Relaxed structures: CsPbBr3

In CsPbBr3, a fraction x of the Cs atoms was replaced by K. Every composition used one cell of 10 atoms with 2 of these sites, and the atoms and the lattice relaxed.

CsPbBr3 (Cmcm), relaxed in r2SCAN+D3(BJ) (VASP):
{"group": "Cmcm", "cell": {"a": 4.467, "b": 14.501, "c": 11.598}, "sites": [["Br", "4c", 0, 0.051, 0.25], ["Br", "8f", 0, 0.3617, 0.0412], ["Cs", "4c", 0, 0.2508, 0.75], ["Pb", "4a", 0, 0, 0]]}

CsKPb2Br6 (Amm2), relaxed in r2SCAN (VASP):
{"group": "Amm2", "cell": {"a": 11.365, "b": 4.461, "c": 14.536}, "sites": [["Br", "2a", 0, 0, 0.0541], ["Br", "2b", 0.5, 0, 0.922], ["Br", "4c", 0.2131, 0, 0.3644], ["Br", "4c", 0.3135, 0, 0.6421], ["Cs", "2a", 0, 0, 0.7508], ["K", "2b", 0.5, 0, 0.255], ["Pb", "4c", 0.2579, 0, 0.0027]]}

CsKPb2Br6 (Amm2), relaxed in PBEsol (VASP):
{"group": "Amm2", "cell": {"a": 11.255, "b": 4.404, "c": 14.323}, "sites": [["Br", "2a", 0, 0, 0.0549], ["Br", "2b", 0.5, 0, 0.9223], ["Br", "4c", 0.2133, 0, 0.3628], ["Br", "4c", 0.3111, 0, 0.6432], ["Cs", "2a", 0, 0, 0.7507], ["K", "2b", 0.5, 0, 0.2547], ["Pb", "4c", 0.2573, 0, 0.0027]]}

CsKPb2Br6 (Amm2), relaxed in r2SCAN+D3(BJ) (VASP):
{"group": "Amm2", "cell": {"a": 11.323, "b": 4.417, "c": 14.261}, "sites": [["Br", "2a", 0, 0, 0.0515], ["Br", "2b", 0.5, 0, 0.9237], ["Br", "4c", 0.2149, 0, 0.3624], ["Br", "4c", 0.3143, 0, 0.644], ["Cs", "2a", 0, 0, 0.7516], ["K", "2b", 0.5, 0, 0.2543], ["Pb", "4c", 0.2582, 0, 0.0031]]}

KPbBr3 (Cmcm), relaxed in r2SCAN (VASP):
{"group": "Cmcm", "cell": {"a": 4.392, "b": 14.394, "c": 11.075}, "sites": [["Br", "4c", 0, 0.0814, 0.25], ["Br", "8f", 0, 0.3597, 0.0599], ["K", "4c", 0, 0.2501, 0.75], ["Pb", "4a", 0, 0, 0]]}

KPbBr3 (Cmcm), relaxed in PBEsol (VASP):
{"group": "Cmcm", "cell": {"a": 4.342, "b": 14.22, "c": 10.991}, "sites": [["Br", "4c", 0, 0.0806, 0.25], ["Br", "8f", 0, 0.3586, 0.0577], ["K", "4c", 0, 0.2502, 0.75], ["Pb", "4a", 0, 0, 0]]}

KPbBr3 (Cmcm), relaxed in r2SCAN+D3(BJ) (VASP):
{"group": "Cmcm", "cell": {"a": 4.349, "b": 14.173, "c": 11.006}, "sites": [["Br", "4c", 0, 0.0806, 0.25], ["Br", "8f", 0, 0.3581, 0.0595], ["K", "4c", 0, 0.2492, 0.75], ["Pb", "4a", 0, 0, 0]]}
